Relaxed structures: Ta2WMoC4

Biaxial strain was applied to Ta2WMoC4 in the (010) plane. Positive strain is tensile. Indices refer to the conventional cell of the ordered crystal (Amm2). The atoms and the rest of the lattice relaxed, so that the only stress is the imposed one.

Ta2WMoC4 (Amm2), -3% biaxial strain in the (010) plane, relaxed in r2SCAN:
{"group": "Amm2", "cell": {"a": 2.883, "b": 5.771, "c": 10.005}, "sites": [["C", "4d", 0, 0.2411, 0.166], ["C", "4e", 0.5, 0.2449, 0.9179], ["Mo", "2b", 0.5, 0, 0.2477], ["Ta", "2a", 0, 0, 0.4978], ["Ta", "2b", 0.5, 0, 0.7522], ["W", "2a", 0, 0, 0.0013]]}

Ta2WMoC4 (Amm2), -3% biaxial strain in the (010) plane, relaxed in PBEsol:
{"group": "Amm2", "cell": {"a": 2.864, "b": 5.759, "c": 9.936}, "sites": [["C", "4d", 0, 0.2406, 0.1662], ["C", "4e", 0.5, 0.2452, 0.9176], ["Mo", "2b", 0.5, 0, 0.2481], ["Ta", "2a", 0, 0, 0.4981], ["Ta", "2b", 0.5, 0, 0.7516], ["W", "2a", 0, 0, 0.001]]}

Ta2WMoC4 (Amm2), -1.5% biaxial strain in the (010) plane, relaxed in r2SCAN:
{"group": "Amm2", "cell": {"a": 2.927, "b": 5.735, "c": 10.16}, "sites": [["C", "4d", 0, 0.2414, 0.1658], ["C", "4e", 0.5, 0.2451, 0.918], ["Mo", "2b", 0.5, 0, 0.2473], ["Ta", "2a", 0, 0, 0.4978], ["Ta", "2b", 0.5, 0, 0.7527], ["W", "2a", 0, 0, 0.0013]]}

Ta2WMoC4 (Amm2), -1.5% biaxial strain in the (010) plane, relaxed in PBEsol:
{"group": "Amm2", "cell": {"a": 2.908, "b": 5.721, "c": 10.09}, "sites": [["C", "4d", 0, 0.2408, 0.1661], ["C", "4e", 0.5, 0.2454, 0.9177], ["Mo", "2b", 0.5, 0, 0.2479], ["Ta", "2a", 0, 0, 0.4982], ["Ta", "2b", 0.5, 0, 0.752], ["W", "2a", 0, 0, 0.001]]}

Ta2WMoC4 (Amm2), +1.5% biaxial strain in the (010) plane, relaxed in r2SCAN:
{"group": "Amm2", "cell": {"a": 3.016, "b": 5.674, "c": 10.469}, "sites": [["C", "4d", 0, 0.2421, 0.1654], ["C", "4e", 0.5, 0.2457, 0.9184], ["Mo", "2b", 0.5, 0, 0.2462], ["Ta", "2a", 0, 0, 0.4976], ["Ta", "2b", 0.5, 0, 0.754], ["W", "2a", 0, 0, 0.0013]]}

Ta2WMoC4 (Amm2), +1.5% biaxial strain in the (010) plane, relaxed in PBEsol:
{"group": "Amm2", "cell": {"a": 2.997, "b": 5.656, "c": 10.397}, "sites": [["C", "4d", 0, 0.2412, 0.1658], ["C", "4e", 0.5, 0.2456, 0.918], ["Mo", "2b", 0.5, 0, 0.2471], ["Ta", "2a", 0, 0, 0.4981], ["Ta", "2b", 0.5, 0, 0.7528], ["W", "2a", 0, 0, 0.001]]}

Ta2WMoC4 (Amm2), +3% biaxial strain in the (010) plane, relaxed in r2SCAN:
{"group": "Amm2", "cell": {"a": 3.061, "b": 5.647, "c": 10.624}, "sites": [["C", "4d", 0, 0.2424, 0.1651], ["C", "4e", 0.5, 0.2461, 0.9186], ["Mo", "2b", 0.5, 0, 0.2455], ["Ta", "2a", 0, 0, 0.4976], ["Ta", "2b", 0.5, 0, 0.7549], ["W", "2a", 0, 0, 0.0012]]}

Ta2WMoC4 (Amm2), +3% biaxial strain in the (010) plane, relaxed in PBEsol:
{"group": "Amm2", "cell": {"a": 3.041, "b": 5.627, "c": 10.551}, "sites": [["C", "4d", 0, 0.2414, 0.1656], ["C", "4e", 0.5, 0.2458, 0.9182], ["Mo", "2b", 0.5, 0, 0.2466], ["Ta", "2a", 0, 0, 0.4981], ["Ta", "2b", 0.5, 0, 0.7533], ["W", "2a", 0, 0, 0.001]]}

Ta2WMoC4 (Amm2), +3% biaxial strain in the (010) plane, other dimensions held, relaxed in r2SCAN:
{"group": "Amm2", "cell": {"a": 3.061, "b": 5.703, "c": 10.624}, "sites": [["C", "4d", 0, 0.2421, 0.1651], ["C", "4e", 0.5, 0.2457, 0.9187], ["Mo", "2b", 0.5, 0, 0.2454], ["Ta", "2a", 0, 0, 0.4975], ["Ta", "2b", 0.5, 0, 0.755], ["W", "2a", 0, 0, 0.0014]]}

Ta2WMoC4 (Amm2), +3% biaxial strain in the (010) plane, other dimensions held, relaxed in PBEsol:
{"group": "Amm2", "cell": {"a": 3.041, "b": 5.687, "c": 10.551}, "sites": [["C", "4d", 0, 0.2412, 0.1655], ["C", "4e", 0.5, 0.2454, 0.9183], ["Mo", "2b", 0.5, 0, 0.2464], ["Ta", "2a", 0, 0, 0.498], ["Ta", "2b", 0.5, 0, 0.7534], ["W", "2a", 0, 0, 0.0011]]}
